Relaxed structures: Ga4AlP3As2

In Ga4AlP3As2, one Ga atom in 16 (site 1 of 4) was replaced by Si, Cd or In. All runs used one cell of 40 atoms, in which the atoms and the lattice relaxed.

Ga4AlP3As2 (R3m), relaxed in r2SCAN:
{"group": "R3m", "cell": {"a": 3.919, "c": 47.979}, "sites": [["Al", "3a", 0, 0, 0.5992], ["As", "3a", 0, 0, 0.6503], ["As", "3a", 0, 0, 0.8495], ["Ga", "3a", 0, 0, 0.0017], ["Ga", "3a", 0, 0, 0.2007], ["Ga", "3a", 0, 0, 0.4], ["Ga", "3a", 0, 0, 0.7984], ["P", "3a", 0, 0, 0.0508], ["P", "3a", 0, 0, 0.2501], ["P", "3a", 0, 0, 0.4493]]}

Ga4AlP3As2 (R3m), relaxed in r2SCAN+D4:
{"group": "R3m", "cell": {"a": 3.904, "c": 47.796}, "sites": [["Al", "3a", 0, 0, 0.4008], ["As", "3a", 0, 0, 0.1505], ["As", "3a", 0, 0, 0.3497], ["Ga", "3a", 0, 0, 0.2016], ["Ga", "3a", 0, 0, 0.6], ["Ga", "3a", 0, 0, 0.7993], ["Ga", "3a", 0, 0, 0.9983], ["P", "3a", 0, 0, 0.5507], ["P", "3a", 0, 0, 0.7499], ["P", "3a", 0, 0, 0.9492]]}

Si substituting for Ga (site 1 of 4) in Ga4AlP3As2 (R3m), 1 in 16, relaxed in r2SCAN:
{"group": "R3m", "cell": {"a": 7.858, "c": 47.627}, "sites": [["Al", "3a", 0, 0, 0.4013], ["Al", "9b", 0.168, 0.3361, 0.7343], ["As", "3a", 0, 0, 0.151], ["As", "3a", 0, 0, 0.3498], ["As", "9b", 0.1672, 0.3344, 0.4837], ["As", "9b", 0.1689, 0.3378, 0.6822], ["Ga", "3a", 0, 0, 0.2025], ["Ga", "3a", 0, 0, 0.5999], ["Ga", "3a", 0, 0, 0.7987], ["Ga", "9b", 0.0005, 0.5003, 0.7997], ["Ga", "9b", 0.0046, 0.5023, 0.9977], ["Ga", "9b", 0.1668, 0.3337, 0.5351], ["Ga", "9b", 0.1673, 0.3347, 0.9339], ["P", "3a", 0, 0, 0.5504], ["P", "3a", 0, 0, 0.7486], ["P", "3a", 0, 0, 0.9507], ["P", "9b", 0.0002, 0.5001, 0.7499], ["P", "9b", 0.0019, 0.501, 0.551], ["P", "9b", 0.167, 0.3339, 0.2821], ["Si", "3a", 0, 0, 0.9985]]}

Si substituting for Ga (site 1 of 4) in Ga4AlP3As2 (R3m), 1 in 16, relaxed in PBEsol:
{"group": "R3m", "cell": {"a": 7.846, "c": 47.519}, "sites": [["Al", "3a", 0, 0, 0.4015], ["Al", "9b", 0.1682, 0.3364, 0.7343], ["As", "3a", 0, 0, 0.1511], ["As", "3a", 0, 0, 0.3499], ["As", "9b", 0.1673, 0.3346, 0.4837], ["As", "9b", 0.1687, 0.3374, 0.6821], ["Ga", "3a", 0, 0, 0.2027], ["Ga", "3a", 0, 0, 0.5998], ["Ga", "3a", 0, 0, 0.7986], ["Ga", "9b", 0.0006, 0.5003, 0.7997], ["Ga", "9b", 0.0048, 0.5024, 0.9977], ["Ga", "9b", 0.1669, 0.3338, 0.5352], ["Ga", "9b", 0.1672, 0.3345, 0.9339], ["P", "3a", 0, 0, 0.5503], ["P", "3a", 0, 0, 0.7485], ["P", "3a", 0, 0, 0.9505], ["P", "9b", 0.0002, 0.5001, 0.7499], ["P", "9b", 0.002, 0.501, 0.551], ["P", "9b", 0.167, 0.334, 0.282], ["Si", "3a", 0, 0, 0.9985]]}

Si substituting for Ga (site 1 of 4) in Ga4AlP3As2 (R3m), 1 in 16, relaxed in r2SCAN+D4:
{"group": "R3m", "cell": {"a": 7.824, "c": 47.447}, "sites": [["Al", "3a", 0, 0, 0.4014], ["Al", "9b", 0.1682, 0.3363, 0.7343], ["As", "3a", 0, 0, 0.151], ["As", "3a", 0, 0, 0.3499], ["As", "9b", 0.1672, 0.3345, 0.4837], ["As", "9b", 0.1689, 0.3378, 0.6822], ["Ga", "3a", 0, 0, 0.2025], ["Ga", "3a", 0, 0, 0.5998], ["Ga", "3a", 0, 0, 0.7987], ["Ga", "9b", 0.0005, 0.5002, 0.7996], ["Ga", "9b", 0.0045, 0.5022, 0.9978], ["Ga", "9b", 0.1669, 0.3338, 0.5351], ["Ga", "9b", 0.1673, 0.3346, 0.9339], ["P", "3a", 0, 0, 0.5503], ["P", "3a", 0, 0, 0.7485], ["P", "3a", 0, 0, 0.9506], ["P", "9b", 0.0002, 0.5001, 0.7499], ["P", "9b", 0.002, 0.501, 0.551], ["P", "9b", 0.167, 0.334, 0.2821], ["Si", "3a", 0, 0, 0.9985]]}

Cd substituting for Ga (site 1 of 4) in Ga4AlP3As2 (R3m), 1 in 16, spin-polarized, relaxed in r2SCAN:
{"group": "R3m", "cell": {"a": 7.839, "c": 48.429}, "sites": [["Al", "3a", 0, 0, 0.5991], ["Al", "9b", 0.1686, 0.3373, 0.9314], ["As", "3a", 0, 0, 0.6502], ["As", "3a", 0, 0, 0.8503], ["As", "9b", 0.1676, 0.3351, 0.1823], ["As", "9b", 0.1735, 0.347, 0.9819], ["Cd", "3a", 0, 0, 0.0037], ["Ga", "3a", 0, 0, 0.1993], ["Ga", "3a", 0, 0, 0.3999], ["Ga", "3a", 0, 0, 0.7999], ["Ga", "9b", 0, 0.5, 0.002], ["Ga", "9b", 0.0011, 0.5006, 0.4012], ["Ga", "9b", 0.0013, 0.5007, 0.2008], ["Ga", "9b", 0.1671, 0.3343, 0.1317], ["P", "3a", 0, 0, 0.0546], ["P", "3a", 0, 0, 0.2478], ["P", "3a", 0, 0, 0.4489], ["P", "9b", 0.0008, 0.5004, 0.2498], ["P", "9b", 0.0034, 0.5017, 0.4501], ["P", "9b", 0.167, 0.334, 0.3842]]}

Cd substituting for Ga (site 1 of 4) in Ga4AlP3As2 (R3m), 1 in 16, spin-polarized, relaxed in PBEsol:
{"group": "R3m", "cell": {"a": 7.821, "c": 48.331}, "sites": [["Al", "3a", 0, 0, 0.5992], ["Al", "9b", 0.1687, 0.3374, 0.9314], ["As", "3a", 0, 0, 0.6503], ["As", "3a", 0, 0, 0.8503], ["As", "9b", 0.1677, 0.3353, 0.1823], ["As", "9b", 0.1729, 0.3458, 0.982], ["Cd", "3a", 0, 0, 0.0037], ["Ga", "3a", 0, 0, 0.1992], ["Ga", "3a", 0, 0, 0.3999], ["Ga", "3a", 0, 0, 0.7998], ["Ga", "9b", 0.0002, 0.5001, 0.0022], ["Ga", "9b", 0.0012, 0.5006, 0.4012], ["Ga", "9b", 0.0014, 0.5007, 0.2008], ["Ga", "9b", 0.1672, 0.3343, 0.1316], ["P", "3a", 0, 0, 0.0544], ["P", "3a", 0, 0, 0.2477], ["P", "3a", 0, 0, 0.4488], ["P", "9b", 0.0008, 0.5004, 0.2498], ["P", "9b", 0.0033, 0.5017, 0.45], ["P", "9b", 0.167, 0.334, 0.3843]]}

Cd substituting for Ga (site 1 of 4) in Ga4AlP3As2 (R3m), 1 in 16, spin-polarized, relaxed in r2SCAN+D4:
{"group": "R3m", "cell": {"a": 7.808, "c": 48.25}, "sites": [["Al", "3a", 0, 0, 0.5991], ["Al", "9b", 0.1687, 0.3373, 0.9314], ["As", "3a", 0, 0, 0.6502], ["As", "3a", 0, 0, 0.8503], ["As", "9b", 0.1676, 0.3352, 0.1823], ["As", "9b", 0.1735, 0.347, 0.9819], ["Cd", "3a", 0, 0, 0.0037], ["Ga", "3a", 0, 0, 0.1992], ["Ga", "3a", 0, 0, 0.3999], ["Ga", "3a", 0, 0, 0.7999], ["Ga", "9b", 0.0013, 0.5006, 0.4012], ["Ga", "9b", 0.0014, 0.5007, 0.2008], ["Ga", "9b", 0.1667, 0.3334, 0.3354], ["Ga", "9b", 0.1672, 0.3343, 0.1316], ["P", "3a", 0, 0, 0.0546], ["P", "3a", 0, 0, 0.2478], ["P", "3a", 0, 0, 0.4488], ["P", "9b", 0.0008, 0.5004, 0.2498], ["P", "9b", 0.0034, 0.5017, 0.4501], ["P", "9b", 0.167, 0.334, 0.3843]]}

In substituting for Ga (site 1 of 4) in Ga4AlP3As2 (R3m), 1 in 16, relaxed in r2SCAN:
{"group": "R3m", "cell": {"a": 7.868, "c": 48.188}, "sites": [["Al", "3a", 0, 0, 0.5992], ["Al", "9b", 0.168, 0.336, 0.9317], ["As", "3a", 0, 0, 0.6504], ["As", "3a", 0, 0, 0.8502], ["As", "9b", 0.1673, 0.3345, 0.1826], ["As", "9b", 0.174, 0.3479, 0.9824], ["Ga", "3a", 0, 0, 0.1997], ["Ga", "3a", 0, 0, 0.3999], ["Ga", "3a", 0, 0, 0.7994], ["Ga", "9b", 0.0009, 0.5004, 0.2008], ["Ga", "9b", 0.0029, 0.5014, 0.4008], ["Ga", "9b", 0.1667, 0.3334, 0.335], ["Ga", "9b", 0.1671, 0.3342, 0.1317], ["In", "3a", 0, 0, 0.0019], ["P", "3a", 0, 0, 0.054], ["P", "3a", 0, 0, 0.2486], ["P", "3a", 0, 0, 0.4491], ["P", "9b", 0.0006, 0.5003, 0.25], ["P", "9b", 0.0022, 0.5011, 0.4499], ["P", "9b", 0.1668, 0.3335, 0.3842]]}

In substituting for Ga (site 1 of 4) in Ga4AlP3As2 (R3m), 1 in 16, relaxed in PBEsol:
{"group": "R3m", "cell": {"a": 7.854, "c": 48.083}, "sites": [["Al", "3a", 0, 0, 0.5992], ["Al", "9b", 0.168, 0.336, 0.9317], ["As", "3a", 0, 0, 0.6505], ["As", "3a", 0, 0, 0.8501], ["As", "9b", 0.1673, 0.3346, 0.1825], ["As", "9b", 0.174, 0.3481, 0.9825], ["Ga", "3a", 0, 0, 0.1997], ["Ga", "3a", 0, 0, 0.3999], ["Ga", "3a", 0, 0, 0.7994], ["Ga", "9b", 0.0009, 0.5005, 0.2008], ["Ga", "9b", 0.0029, 0.5015, 0.4008], ["Ga", "9b", 0.1668, 0.3336, 0.3351], ["Ga", "9b", 0.1671, 0.3342, 0.1316], ["In", "3a", 0, 0, 0.0019], ["P", "3a", 0, 0, 0.054], ["P", "3a", 0, 0, 0.2486], ["P", "3a", 0, 0, 0.4491], ["P", "9b", 0.0006, 0.5003, 0.25], ["P", "9b", 0.0022, 0.5011, 0.4499], ["P", "9b", 0.1668, 0.3335, 0.3842]]}

In substituting for Ga (site 1 of 4) in Ga4AlP3As2 (R3m), 1 in 16, relaxed in r2SCAN+D4:
{"group": "R3m", "cell": {"a": 7.839, "c": 48.006}, "sites": [["Al", "3a", 0, 0, 0.4008], ["Al", "9b", 0.0026, 0.5013, 0.4017], ["As", "3a", 0, 0, 0.1498], ["As", "3a", 0, 0, 0.3496], ["As", "9b", 0.0012, 0.5006, 0.1508], ["As", "9b", 0.0147, 0.5073, 0.3509], ["Ga", "3a", 0, 0, 0.2006], ["Ga", "3a", 0, 0, 0.6001], ["Ga", "3a", 0, 0, 0.8003], ["Ga", "9b", 0.0002, 0.5001, 0.9983], ["Ga", "9b", 0.0009, 0.5004, 0.2016], ["Ga", "9b", 0.1671, 0.3342, 0.1326], ["Ga", "9b", 0.1682, 0.3363, 0.9325], ["In", "3a", 0, 0, 0.9981], ["P", "3a", 0, 0, 0.5509], ["P", "3a", 0, 0, 0.7514], ["P", "3a", 0, 0, 0.9459], ["P", "9b", 0.0002, 0.5001, 0.9491], ["P", "9b", 0.167, 0.334, 0.0833], ["P", "9b", 0.1678, 0.3355, 0.8834]]}
